Relaxed structures: HfZrNbN3

In HfZrNbN3, a fraction x of the Nb atoms was replaced by Ta. Every composition used one cell of 12 atoms with 2 of these sites, and the atoms and the lattice relaxed.

HfZrNbN3 (I4mm), relaxed in r2SCAN:
{"group": "I4mm", "cell": {"a": 3.183, "c": 13.634}, "sites": [["Hf", "2a", 0, 0, 0.6707], ["N", "2a", 0, 0, 0.166], ["N", "2a", 0, 0, 0.5068], ["N", "2a", 0, 0, 0.8281], ["Nb", "2a", 0, 0, 0.3381], ["Zr", "2a", 0, 0, 0.9903]]}

HfZrNbN3 (I4mm), relaxed in PBEsol:
{"group": "I4mm", "cell": {"a": 3.164, "c": 13.494}, "sites": [["Hf", "2a", 0, 0, 0.6704], ["N", "2a", 0, 0, 0.1662], ["N", "2a", 0, 0, 0.5044], ["N", "2a", 0, 0, 0.83], ["Nb", "2a", 0, 0, 0.3363], ["Zr", "2a", 0, 0, 0.9928]]}

Hf2Zr2TaNbN6 (Amm2), relaxed in PBEsol:
{"group": "Amm2", "cell": {"a": 4.474, "b": 4.473, "c": 13.468}, "sites": [["Hf", "2a", 0, 0, 0.6685], ["Hf", "2b", 0.5, 0, 0.1698], ["N", "2a", 0, 0, 0.1687], ["N", "2a", 0, 0, 0.5018], ["N", "2a", 0, 0, 0.8297], ["N", "2b", 0.5, 0, 0.0043], ["N", "2b", 0.5, 0, 0.3303], ["N", "2b", 0.5, 0, 0.6661], ["Nb", "2b", 0.5, 0, 0.8362], ["Ta", "2a", 0, 0, 0.3366], ["Zr", "2a", 0, 0, 0.9943], ["Zr", "2b", 0.5, 0, 0.4937]]}

HfZrTaN3 (I4mm), relaxed in r2SCAN:
{"group": "I4mm", "cell": {"a": 3.18, "c": 13.578}, "sites": [["Hf", "2a", 0, 0, 0.6681], ["N", "2a", 0, 0, 0.1686], ["N", "2a", 0, 0, 0.5053], ["N", "2a", 0, 0, 0.827], ["Ta", "2a", 0, 0, 0.3394], ["Zr", "2a", 0, 0, 0.9915]]}

HfZrTaN3 (I4mm), relaxed in PBEsol:
{"group": "I4mm", "cell": {"a": 3.162, "c": 13.44}, "sites": [["Hf", "2a", 0, 0, 0.6679], ["N", "2a", 0, 0, 0.1686], ["N", "2a", 0, 0, 0.5016], ["N", "2a", 0, 0, 0.8302], ["Ta", "2a", 0, 0, 0.3363], ["Zr", "2a", 0, 0, 0.9954]]}
